Crystal record: Ca2F3Cl (R3m)

This crystal was built from Sr2F3Cl (R3m; itself made from SrF2 by substitution) by replacing Sr by Ca.

We optimised the atoms and lattice with plane-wave PBEsol in our DFT code, keeping the symmetry. We then ran the hybrid HSE06@PBE (GPAW) and r2SCAN (our DFT code) on the result. For comparison we relaxed it with the machine-learned potential SevenNet-0.

Computing times, on virtual CPUs of a shared Intel Xeon (Granite Rapids) server
Method | k-points | One run
PBEsol (our DFT code) | 7×7×7 | 10 s on 1 CPU
r2SCAN (our DFT code) | 7×7×7 | 16 s on 1 CPU
HSE06@PBE (GPAW) | 4×4×4 | not given
SevenNet-0 | n/a | under 1 s on 1 CPU
One run is the wall time to compute the 6-atom cell from scratch, at fixed geometry with those k-points, plus any analysis of its bands, orbitals and charges, which differs between methods.

The crystal is trigonal (R3m). Its primitive cell in POSCAR format:
Ca2F3Cl
1.0
1.9184 3.3227 0
-1.9184 3.3227 0
0 -2.2151 7.7769
F Cl Ca
3 1 2
Direct
0.1205 0.1205 0.3614
0.3868 0.3868 0.1605
0.8513 0.8513 0.5539
0.6223 0.6223 0.867
0.0251 0.0251 0.0753
0.494 0.494 0.4819

At 0 K, PBEsol finds no imaginary vibration at the zone centre.

Property | Method and value
Band gap (eV) | PBEsol gives 5.96, HSE06@PBE gives 7.53, r2SCAN gives 6.71
Formation energy (eV/atom) | PBEsol gives −3.548, SevenNet-0 gives −3.521
Volume per atom (Å³) | PBEsol gives 16.52, SevenNet-0 gives 17.27
Mean static permittivity | PBEsol gives 7.4
Bulk modulus (GPa) | PBEsol gives 51, SevenNet-0 gives 49
Harmonic-mean electron mass (m_e) | PBEsol gives 0.566, r2SCAN gives 0.620
Harmonic-mean hole mass (m_e) | r2SCAN gives 1.95
Long-wavelength refractive index | PBEsol gives 1.59, r2SCAN gives 1.55
Shear modulus (GPa) | PBEsol gives 24, SevenNet-0 gives 23
Debye temperature from elasticity (K) | PBEsol gives 373, SevenNet-0 gives 369
Highest TO phonon at Γ (cm⁻¹) | PBEsol gives 374, SevenNet-0 gives 344

In PBEsol the gap is direct.